Rb2AgBr3Cl (Amm2)

The starting structure is a calculated one from the Open Quantum Materials Database.

Our DFT code relaxed the cell in r2SCAN, with our DFT code's soft PAW datasets, plane waves to 500 eV, Gaussian smearing of 0.1 eV. A copy was also relaxed with the hybrid HSE06 (our DFT code), PBEsol (our DFT code) and the machine-learned potential MACE-MPA-0.

Computing times, on virtual CPUs of a shared AMD EPYC server
Method | k-points | One run
r2SCAN (our DFT code) | 8×5×5 | 71 s on 1 CPU
r2SCAN (VASP) | 8×5×5 | not given
PBEsol (our DFT code) | 8×5×5 | 46 s on 1 CPU
MS-B86bl (VASP) | 8×5×5 | not given
r2SCAN+rVV10 (our DFT code) | 8×5×5 | 55 s on 1 CPU
HSE06 (our DFT code) | 8×5×5 | 64 s on 6 CPUs
MACE-MPA-0 | n/a | under 1 s on 1 CPU
One run is the wall time to compute the 7-atom cell from scratch, at fixed geometry with those k-points, plus any analysis of its bands, orbitals and charges, which differs between methods.

The formation energy's elemental references include the Br2 molecule. HSE06 tends to make a metal's bands too wide and its moments too large, so a GGA is often nearer to measurement. The density of states is a broadened average over interpolated bands, and can be 20% or more from the value at the Fermi level itself.

{"space_group": "Amm2 (No. 38)", "abc_angstrom": [4.437, 10.537, 10.981], "angles": [90, 90, 90], "sites": [["Cl", "2b", 0.5, 0, 0.9735], ["Br", "2b", 0.5, 0, 0.5139], ["Br", "4e", 0.5, 0.2539, 0.2497], ["Rb", "4d", 0, 0.2387, 0.0005], ["Ag", "2b", 0.5, 0, 0.7482]]}

Formation energy (eV/atom): r2SCAN gives −1.430, HSE06 gives −1.273, PBEsol gives −1.266, MACE-MPA-0 gives −1.322
Volume per atom (Å³): r2SCAN gives 36.67, HSE06 gives 37.88, PBEsol gives 35.23, MACE-MPA-0 gives 40.07
Bulk modulus (GPa): PBEsol gives 11, MACE-MPA-0 gives 8
Density of states at E_F (states/eV per atom): r2SCAN gives 0.50, HSE06 gives 0.46, PBEsol gives 0.45
Shear modulus (GPa): PBEsol gives 6, MACE-MPA-0 gives 5
Debye temperature from elasticity (K): PBEsol gives 129, MACE-MPA-0 gives 123

It has no band gap in r2SCAN, and the states at the Fermi level are mainly Br p and Ag d. It has none in HSE06 either.

At 0 K, r2SCAN finds no imaginary vibration at the zone centre.